Relaxed structures: TlCdFCl2

In TlCdFCl2, every Cd atom was replaced by Sr, Hg or Pb. Each began in the structure of TlCdFCl2, and the atoms and the lattice relaxed within its symmetry.

TlCdFCl2 (P21/m), relaxed in r2SCAN+rVV10 (our DFT code):
{"group": "P2_1/m", "cell": {"a": 7.787, "b": 3.897, "c": 8.348, "beta": 107.48}, "sites": [["Cd", "2e", 0.3596, 0.25, 0.3079], ["Cl", "2e", 0.2946, 0.75, 0.505], ["Cl", "2e", 0.4152, 0.75, 0.1272], ["F", "2e", 0.0814, 0.25, 0.1436], ["Tl", "2e", 0.1282, 0.25, 0.8393]]}

TlCdFCl2 (P21/m), relaxed in rev-vdW-DF2 (CP2K):
{"group": "P2_1/m", "cell": {"a": 7.862, "b": 3.971, "c": 8.362, "beta": 105.61}, "sites": [["Cd", "2e", 0.3589, 0.25, 0.3097], ["Cl", "2e", 0.2978, 0.75, 0.5121], ["Cl", "2e", 0.4165, 0.75, 0.1283], ["F", "2e", 0.082, 0.25, 0.1528], ["Tl", "2e", 0.1323, 0.25, 0.8382]]}

TlSrFCl2 (P21/m), relaxed in rVV10 (our DFT code):
{"group": "P2_1/m", "cell": {"a": 7.433, "b": 4.406, "c": 8.558, "beta": 97.1}, "sites": [["Cl", "2e", 0.2855, 0.75, 0.5521], ["Cl", "2e", 0.3901, 0.75, 0.1279], ["F", "2e", 0.0448, 0.25, 0.1608], ["Sr", "2e", 0.3149, 0.25, 0.3254], ["Tl", "2e", 0.1644, 0.25, 0.8666]]}

TlSrFCl2 (P21/m), relaxed in rev-vdW-DF2 (CP2K):
{"group": "P2_1/m", "cell": {"a": 7.496, "b": 4.413, "c": 8.676, "beta": 96.92}, "sites": [["Cl", "2e", 0.2891, 0.75, 0.5482], ["Cl", "2e", 0.3936, 0.75, 0.129], ["F", "2e", 0.0477, 0.25, 0.1602], ["Sr", "2e", 0.3169, 0.25, 0.3233], ["Tl", "2e", 0.1629, 0.25, 0.8678]]}

TlHgFCl2 (P21/m), unstable to distortion according to a learned potential, relaxed in rVV10 (our DFT code):
{"group": "P2_1/m", "cell": {"a": 7.838, "b": 4.03, "c": 8.189, "beta": 102.5}, "sites": [["Cl", "2e", 0.2849, 0.75, 0.5221], ["Cl", "2e", 0.4115, 0.75, 0.1232], ["F", "2e", 0.068, 0.25, 0.1467], ["Hg", "2e", 0.3512, 0.25, 0.3137], ["Tl", "2e", 0.1341, 0.25, 0.8355]]}

TlHgFCl2 (P21/m), unstable to distortion according to a learned potential, relaxed in rev-vdW-DF2 (CP2K):
{"group": "P2_1/m", "cell": {"a": 7.926, "b": 4.025, "c": 8.282, "beta": 103.31}, "sites": [["Cl", "2e", 0.2913, 0.75, 0.5174], ["Cl", "2e", 0.4135, 0.75, 0.125], ["F", "2e", 0.0719, 0.25, 0.1475], ["Hg", "2e", 0.3561, 0.25, 0.3123], ["Tl", "2e", 0.1306, 0.25, 0.8377]]}

TlPbFCl2 (P21/m), relaxed in rVV10 (our DFT code):
{"group": "P2_1/m", "cell": {"a": 7.604, "b": 4.402, "c": 8.186, "beta": 101.99}, "sites": [["Cl", "2e", 0.2261, 0.75, 0.5336], ["Cl", "2e", 0.3966, 0.75, 0.119], ["F", "2e", 0.062, 0.25, 0.1541], ["Pb", "2e", 0.335, 0.25, 0.3258], ["Tl", "2e", 0.1447, 0.25, 0.8321]]}

TlPbFCl2 (P21/m), relaxed in rev-vdW-DF2 (CP2K):
{"group": "P2_1/m", "cell": {"a": 7.557, "b": 4.45, "c": 8.372, "beta": 99.38}, "sites": [["Cl", "2e", 0.2389, 0.75, 0.5385], ["Cl", "2e", 0.3921, 0.75, 0.1162], ["F", "2e", 0.058, 0.25, 0.1571], ["Pb", "2e", 0.3299, 0.25, 0.321], ["Tl", "2e", 0.1489, 0.25, 0.8393]]}

TlSrFCl2 (P21/m), held on the lattice of TlCdFCl2, relaxed in r2SCAN+rVV10 (our DFT code):
{"group": "P2_1/m", "cell": {"a": 7.79, "b": 3.897, "c": 8.357, "beta": 107.58}, "sites": [["Cl", "2e", 0.2788, 0.75, 0.5403], ["Cl", "2e", 0.4032, 0.75, 0.1078], ["F", "2e", 0.0423, 0.25, 0.1323], ["Sr", "2e", 0.3223, 0.25, 0.3077], ["Tl", "2e", 0.1558, 0.25, 0.8321]]}

TlSrFCl2 (P21/m), held on the lattice of TlCdFCl2, relaxed in rVV10 (our DFT code):
{"group": "P2_1/m", "cell": {"a": 7.785, "b": 3.984, "c": 8.253, "beta": 105.13}, "sites": [["Cl", "2e", 0.2793, 0.75, 0.5477], ["Cl", "2e", 0.4035, 0.75, 0.1105], ["F", "2e", 0.0456, 0.25, 0.1405], ["Sr", "2e", 0.3224, 0.25, 0.3128], ["Tl", "2e", 0.1589, 0.25, 0.8351]]}

TlSrFCl2 (P21/m), held on the lattice of TlCdFCl2, relaxed in rev-vdW-DF2 (CP2K):
{"group": "P2_1/m", "cell": {"a": 7.862, "b": 3.972, "c": 8.365, "beta": 105.67}, "sites": [["Cl", "2e", 0.286, 0.75, 0.5453], ["Cl", "2e", 0.404, 0.75, 0.1099], ["F", "2e", 0.0415, 0.25, 0.1419], ["Sr", "2e", 0.3202, 0.25, 0.3089], ["Tl", "2e", 0.1621, 0.25, 0.8335]]}
